LiPbI3 (Pm-3m)

LiPbI3 was derived from CsPbI3 (Pm-3m) by replacing Cs by Tl, then replacing Tl by Li.

How was it computed?
We optimised the atoms and lattice with plane-wave PBE in VASP, keeping the symmetry. We then ran G0W0@PBE (ABINIT) on the result. For comparison we relaxed it with the machine-learned potential PET-OMAD-S.

Computing times, on virtual CPUs of a shared server
Method | k-points | One run
PBE (VASP) | 4×4×4 | not given
r2SCAN (GPAW) | 4×4×4 | 1.9 min on 2 CPUs
PBEsol0 (PySCF) | 2×2×2 | not given
G0W0@PBE (ABINIT) | 2×2×2 | not given
PET-OMAD-S | n/a | under 1 s on 1 CPU
One run is the wall time to compute the 5-atom cell from scratch, at fixed geometry with those k-points, plus any analysis of its bands, orbitals and charges, which differs between methods.

A machine-learned potential finds that this structure, once disturbed, distorts and gains at least 276 meV per atom. The G0W0@PBE gap is rough, as its k-mesh is coarse. Spin-orbit coupling is left out of the properties listed below, though the crystal holds I and Pb. The formation energy's elemental references include the I2 molecule.

Where are the atoms?
The crystal is cubic (Pm-3m). Its primitive cell in fractional coordinates:
a, b, c = 6.345, 6.345, 6.345 Å; α, β, γ = 90°, 90°, 90°
I 0 0 0.5
I 0 0.5 0
I 0.5 0 0
Li 0.5 0.5 0.5
Pb 0 0 0

Pb has 6 I at 3.17 Å.

What does the calculation predict?
Property | Method and value
Band gap (eV) | PBE gives 1.42, G0W0@PBE gives 2.14
Formation energy (eV/atom) | PBE gives −0.657, PET-OMAD-S gives −0.670
Volume per atom (Å³) | PBE gives 51.08, PET-OMAD-S gives 47.89
Bulk modulus (GPa) | PBE gives 15, PET-OMAD-S gives 17
Harmonic-mean electron mass (m_e) | PBE gives 0.172
Harmonic-mean hole mass (m_e) | PBE gives 0.14

In PBE the gap is direct; the valence edge is mainly I p and Pb s; the conduction edge is mainly Pb p. Local-orbital LDA in the program SIESTA disagrees on the formation energy, giving −0.855 eV/atom.

What is known of its stability?
At 0 K, PBE finds it unstable, with imaginary vibration at the zone centre (down to 145i cm⁻¹).